Relaxed structures: Ga2AsBi

In Ga2AsBi, one As atom in 13 was replaced by Sn, Sb or Te. All runs used one cell of 52 atoms, in which the atoms and the lattice relaxed.

Sn substituting for As in Ga2AsBi (R3m), 1 in 13, relaxed in LDA:
{"group": "R3", "cell": {"a": 15.102, "c": 20.817}, "sites": [["As", "9b", 0.0243, 0.5918, 0.794], ["As", "9b", 0.0496, 0.179, 0.4587], ["As", "9b", 0.1005, 0.3574, 0.7911], ["As", "9b", 0.1789, 0.1291, 0.7912], ["Bi", "3a", 0, 0, 0.6239], ["Bi", "9b", 0.0244, 0.5888, 0.2904], ["Bi", "9b", 0.0533, 0.1812, 0.9543], ["Bi", "9b", 0.1019, 0.358, 0.2907], ["Bi", "9b", 0.1826, 0.1303, 0.2914], ["Ga", "3a", 0, 0, 0.0026], ["Ga", "3a", 0, 0, 0.4933], ["Ga", "9b", 0.0259, 0.5877, 0.1596], ["Ga", "9b", 0.0268, 0.5907, 0.6776], ["Ga", "9b", 0.0497, 0.1798, 0.8244], ["Ga", "9b", 0.0507, 0.178, 0.3418], ["Ga", "9b", 0.1029, 0.361, 0.6745], ["Ga", "9b", 0.1035, 0.3583, 0.16], ["Ga", "9b", 0.1801, 0.1289, 0.6745], ["Ga", "9b", 0.1857, 0.1313, 0.1608], ["Sn", "3a", 0, 0, 0.125]]}

Sb substituting for As in Ga2AsBi (R3m), 1 in 13, relaxed in LDA:
{"group": "R3", "cell": {"a": 15.152, "c": 20.737}, "sites": [["As", "9b", 0.0238, 0.4339, 0.542], ["As", "9b", 0.0505, 0.8714, 0.2085], ["As", "9b", 0.1001, 0.7431, 0.5405], ["As", "9b", 0.1792, 0.0503, 0.5416], ["Bi", "3a", 0, 0, 0.3761], ["Bi", "9b", 0.0259, 0.4359, 0.0424], ["Bi", "9b", 0.0518, 0.8706, 0.7076], ["Bi", "9b", 0.1027, 0.7438, 0.0428], ["Bi", "9b", 0.1822, 0.0528, 0.0444], ["Ga", "3a", 0, 0, 0.507], ["Ga", "3a", 0, 0, 0.9999], ["Ga", "9b", 0.0256, 0.4364, 0.1732], ["Ga", "9b", 0.0262, 0.4364, 0.6591], ["Ga", "9b", 0.051, 0.8716, 0.3257], ["Ga", "9b", 0.0547, 0.8657, 0.838], ["Ga", "9b", 0.1021, 0.7421, 0.6574], ["Ga", "9b", 0.1043, 0.7453, 0.1738], ["Ga", "9b", 0.1792, 0.0503, 0.1748], ["Ga", "9b", 0.1798, 0.0513, 0.6589], ["Sb", "3a", 0, 0, 0.8752]]}

Te substituting for As in Ga2AsBi (R3m), 1 in 13, relaxed in LDA:
{"group": "R3", "cell": {"a": 15.201, "c": 20.748}, "sites": [["As", "9b", 0.0225, 0.4325, 0.5422], ["As", "9b", 0.0507, 0.8716, 0.2084], ["As", "9b", 0.0998, 0.7443, 0.5415], ["As", "9b", 0.179, 0.0504, 0.5419], ["Bi", "3a", 0, 0, 0.3763], ["Bi", "9b", 0.027, 0.4366, 0.0424], ["Bi", "9b", 0.0513, 0.8715, 0.7068], ["Bi", "9b", 0.1032, 0.7432, 0.043], ["Bi", "9b", 0.1837, 0.0528, 0.0435], ["Ga", "3a", 0, 0, 0.0031], ["Ga", "3a", 0, 0, 0.5073], ["Ga", "9b", 0.025, 0.4365, 0.6592], ["Ga", "9b", 0.0265, 0.4366, 0.1731], ["Ga", "9b", 0.0507, 0.8722, 0.3255], ["Ga", "9b", 0.0566, 0.8601, 0.8365], ["Ga", "9b", 0.101, 0.7413, 0.6584], ["Ga", "9b", 0.1048, 0.7459, 0.174], ["Ga", "9b", 0.1781, 0.0501, 0.1744], ["Ga", "9b", 0.1815, 0.0517, 0.6589], ["Te", "3a", 0, 0, 0.8749]]}
